Relaxed structures: K2SnCl6

In K2SnCl6, every K atom was replaced by Cs or Tl. Each began in the structure of K2SnCl6, and the atoms and the lattice relaxed within its symmetry.

K2SnCl6 (Fm-3m), unstable to distortion according to a learned potential, relaxed in r2SCAN (our DFT code):
{"group": "Fm-3m", "cell": {"a": 10.021}, "sites": [["Cl", "24e", 0, 0, 0.2437], ["K", "8c", 0.25, 0.25, 0.25], ["Sn", "4a", 0, 0, 0]]}

Cs2SnCl6 (Fm-3m), relaxed in r2SCAN (our DFT code):
{"group": "Fm-3m", "cell": {"a": 10.482}, "sites": [["Cl", "24e", 0, 0, 0.2342], ["Cs", "8c", 0.25, 0.25, 0.25], ["Sn", "4a", 0, 0, 0]]}

Tl2SnCl6 (Fm-3m), relaxed in r2SCAN (our DFT code):
{"group": "Fm-3m", "cell": {"a": 10.021}, "sites": [["Cl", "24e", 0, 0, 0.2439], ["Sn", "4a", 0, 0, 0], ["Tl", "8c", 0.25, 0.25, 0.25]]}

Tl2SnCl6 (Fm-3m), relaxed in PBE (VASP):
{"group": "Fm-3m", "cell": {"a": 10.254}, "sites": [["Cl", "24e", 0, 0, 0.2407], ["Sn", "4a", 0, 0, 0], ["Tl", "8c", 0.25, 0.25, 0.25]]}

Tl2SnCl6 (Fm-3m), held on the lattice of K2SnCl6, relaxed in r2SCAN (our DFT code):
{"group": "Fm-3m", "cell": {"a": 10.022}, "sites": [["Cl", "24e", 0, 0, 0.2439], ["Sn", "4a", 0, 0, 0], ["Tl", "8c", 0.25, 0.25, 0.25]]}

Tl2SnCl6 (Fm-3m), held on the lattice of K2SnCl6, relaxed in PBE (VASP):
{"group": "Fm-3m", "cell": {"a": 10.236}, "sites": [["Cl", "24e", 0, 0, 0.2411], ["Sn", "4a", 0, 0, 0], ["Tl", "8c", 0.25, 0.25, 0.25]]}
